Relaxed structures: Nb2CN

The C and N atoms of Nb2CN were arranged in different patterns on the sites that they share. All patterns used one cell of 16 atoms with 8 of these sites, and the atoms and the lattice relaxed.

Nb2CN (Imm2), unstable to distortion according to a learned potential, relaxed in r2SCAN (VASP):
{"group": "Imm2", "cell": {"a": 4.43, "b": 4.435, "c": 17.938}, "sites": [["C", "2a", 0, 0, 0.3121], ["C", "2b", 0, 0.5, 0.1857], ["C", "2b", 0, 0.5, 0.6878], ["C", "2b", 0, 0.5, 0.9375], ["N", "2a", 0, 0, 0.0661], ["N", "2a", 0, 0, 0.5595], ["N", "2a", 0, 0, 0.8131], ["N", "2b", 0, 0.5, 0.4369], ["Nb", "2a", 0, 0, 0.1925], ["Nb", "2a", 0, 0, 0.4312], ["Nb", "2a", 0, 0, 0.6838], ["Nb", "2a", 0, 0, 0.9436], ["Nb", "2b", 0, 0.5, 0.0608], ["Nb", "2b", 0, 0.5, 0.3082], ["Nb", "2b", 0, 0.5, 0.5643], ["Nb", "2b", 0, 0.5, 0.8138]]}

Nb2CN (Imm2), unstable to distortion according to a learned potential, relaxed in PBE (VASP):
{"group": "Imm2", "cell": {"a": 4.438, "b": 4.442, "c": 17.933}, "sites": [["C", "2a", 0, 0, 0.812], ["C", "2b", 0, 0.5, 0.188], ["C", "2b", 0, 0.5, 0.4374], ["C", "2b", 0, 0.5, 0.6859], ["N", "2a", 0, 0, 0.0601], ["N", "2a", 0, 0, 0.313], ["N", "2a", 0, 0, 0.5653], ["N", "2b", 0, 0.5, 0.9369], ["Nb", "2a", 0, 0, 0.1844], ["Nb", "2a", 0, 0, 0.4426], ["Nb", "2a", 0, 0, 0.6915], ["Nb", "2a", 0, 0, 0.9322], ["Nb", "2b", 0, 0.5, 0.0646], ["Nb", "2b", 0, 0.5, 0.3136], ["Nb", "2b", 0, 0.5, 0.5609], ["Nb", "2b", 0, 0.5, 0.8087]]}

Nb2CN (I4/mmm), relaxed in r2SCAN (VASP):
{"group": "I4/mmm", "cell": {"a": 4.437, "c": 17.908}, "sites": [["C", "4c", 0, 0.5, 0], ["C", "4e", 0, 0, 0.377], ["N", "4d", 0, 0.5, 0.25], ["N", "4e", 0, 0, 0.1265], ["Nb", "2a", 0, 0, 0], ["Nb", "2b", 0, 0, 0.5], ["Nb", "4e", 0, 0, 0.2574], ["Nb", "8g", 0, 0.5, 0.1224]]}

Nb2CN (I4/mmm), relaxed in PBE (VASP):
{"group": "I4/mmm", "cell": {"a": 4.443, "c": 17.921}, "sites": [["C", "4c", 0, 0.5, 0], ["C", "4e", 0, 0, 0.3768], ["N", "4d", 0, 0.5, 0.25], ["N", "4e", 0, 0, 0.1262], ["Nb", "2a", 0, 0, 0], ["Nb", "2b", 0, 0, 0.5], ["Nb", "4e", 0, 0, 0.2567], ["Nb", "8g", 0, 0.5, 0.1226]]}
